Relaxed structures: Pt2Al

In Pt2Al, every Al atom was replaced by Zn, Ga, In or Sn. Each began in the structure of Pt2Al, and the atoms and the lattice relaxed within its symmetry.

Pt2Al (P63/mmc), unstable to distortion according to a learned potential, relaxed in PBEsol (our DFT code):
{"group": "P6_3/mmc", "cell": {"a": 4.285, "c": 5.504}, "sites": [["Al", "2d", "1/3", "2/3", 0.75], ["Pt", "2a", 0, 0, 0], ["Pt", "2c", "1/3", "2/3", 0.25]]}

Pt2Al (P63/mmc), unstable to distortion according to a learned potential, relaxed in LDA (VASP):
{"group": "P6_3/mmc", "cell": {"a": 4.265, "c": 5.481}, "sites": [["Al", "2d", "1/3", "2/3", 0.75], ["Pt", "2a", 0, 0, 0], ["Pt", "2c", "1/3", "2/3", 0.25]]}

Pt2Al (P63/mmc), unstable to distortion according to a learned potential, relaxed in r2SCAN+SOC (our DFT code):
{"group": "P6_3/mmc", "cell": {"a": 4.292, "c": 5.531}, "sites": [["Al", "2d", "1/3", "2/3", 0.75], ["Pt", "2a", 0, 0, 0], ["Pt", "2c", "1/3", "2/3", 0.25]]}

Pt2Al (P63/mmc), unstable to distortion according to a learned potential, relaxed in HSE06 (our DFT code):
{"group": "P6_3/mmc", "cell": {"a": 4.283, "c": 5.541}, "sites": [["Al", "2d", "1/3", "2/3", 0.75], ["Pt", "2a", 0, 0, 0], ["Pt", "2c", "1/3", "2/3", 0.25]]}

Pt2Zn (P63/mmc), unstable to distortion according to a learned potential, relaxed in PBEsol (our DFT code):
{"group": "P6_3/mmc", "cell": {"a": 4.335, "c": 5.354}, "sites": [["Pt", "2a", 0, 0, 0], ["Pt", "2c", "1/3", "2/3", 0.25], ["Zn", "2d", "1/3", "2/3", 0.75]]}

Pt2Zn (P63/mmc), unstable to distortion according to a learned potential, relaxed in HSE06 (our DFT code):
{"group": "P6_3/mmc", "cell": {"a": 4.366, "c": 5.376}, "sites": [["Pt", "2a", 0, 0, 0], ["Pt", "2c", "1/3", "2/3", 0.25], ["Zn", "2d", "1/3", "2/3", 0.75]]}

Pt2Ga (P63/mmc), unstable to distortion according to a learned potential, relaxed in PBEsol (our DFT code):
{"group": "P6_3/mmc", "cell": {"a": 4.296, "c": 5.557}, "sites": [["Ga", "2d", "1/3", "2/3", 0.75], ["Pt", "2a", 0, 0, 0], ["Pt", "2c", "1/3", "2/3", 0.25]]}

Pt2Ga (P63/mmc), unstable to distortion according to a learned potential, relaxed in LDA (VASP):
{"group": "P6_3/mmc", "cell": {"a": 4.272, "c": 5.531}, "sites": [["Ga", "2d", "1/3", "2/3", 0.75], ["Pt", "2a", 0, 0, 0], ["Pt", "2c", "1/3", "2/3", 0.25]]}

Pt2Ga (P63/mmc), unstable to distortion according to a learned potential, relaxed in r2SCAN+SOC (our DFT code):
{"group": "P6_3/mmc", "cell": {"a": 4.305, "c": 5.601}, "sites": [["Ga", "2d", "1/3", "2/3", 0.75], ["Pt", "2a", 0, 0, 0], ["Pt", "2c", "1/3", "2/3", 0.25]]}

Pt2Ga (P63/mmc), unstable to distortion according to a learned potential, relaxed in HSE06 (our DFT code):
{"group": "P6_3/mmc", "cell": {"a": 4.302, "c": 5.603}, "sites": [["Ga", "2d", "1/3", "2/3", 0.75], ["Pt", "2a", 0, 0, 0], ["Pt", "2c", "1/3", "2/3", 0.25]]}

Pt2Sn (P63/mmc), unstable to distortion according to a learned potential, relaxed in r2SCAN (our DFT code):
{"group": "P6_3/mmc", "cell": {"a": 4.557, "c": 5.694}, "sites": [["Pt", "2a", 0, 0, 0], ["Pt", "2c", "1/3", "2/3", 0.25], ["Sn", "2d", "1/3", "2/3", 0.75]]}

Pt2Sn (P63/mmc), unstable to distortion according to a learned potential, relaxed in PBEsol (our DFT code):
{"group": "P6_3/mmc", "cell": {"a": 4.538, "c": 5.656}, "sites": [["Pt", "2a", 0, 0, 0], ["Pt", "2c", "1/3", "2/3", 0.25], ["Sn", "2d", "1/3", "2/3", 0.75]]}

Pt2Sn (P63/mmc), unstable to distortion according to a learned potential, relaxed in HSE06 (our DFT code):
{"group": "P6_3/mmc", "cell": {"a": 4.539, "c": 5.696}, "sites": [["Pt", "2a", 0, 0, 0], ["Pt", "2c", "1/3", "2/3", 0.25], ["Sn", "2d", "1/3", "2/3", 0.75]]}

Pt2Ga (P63/mmc), held on the lattice of Pt2Al, relaxed in r2SCAN (our DFT code):
{"group": "P6_3/mmc", "cell": {"a": 4.294, "c": 5.538}, "sites": [["Ga", "2d", "1/3", "2/3", 0.75], ["Pt", "2a", 0, 0, 0], ["Pt", "2c", "1/3", "2/3", 0.25]]}

Pt2Ga (P63/mmc), held on the lattice of Pt2Al, relaxed in PBEsol (our DFT code):
{"group": "P6_3/mmc", "cell": {"a": 4.285, "c": 5.504}, "sites": [["Ga", "2d", "1/3", "2/3", 0.75], ["Pt", "2a", 0, 0, 0], ["Pt", "2c", "1/3", "2/3", 0.25]]}

Pt2Ga (P63/mmc), held on the lattice of Pt2Al, relaxed in HSE06 (our DFT code):
{"group": "P6_3/mmc", "cell": {"a": 4.283, "c": 5.541}, "sites": [["Ga", "2d", "1/3", "2/3", 0.75], ["Pt", "2a", 0, 0, 0], ["Pt", "2c", "1/3", "2/3", 0.25]]}
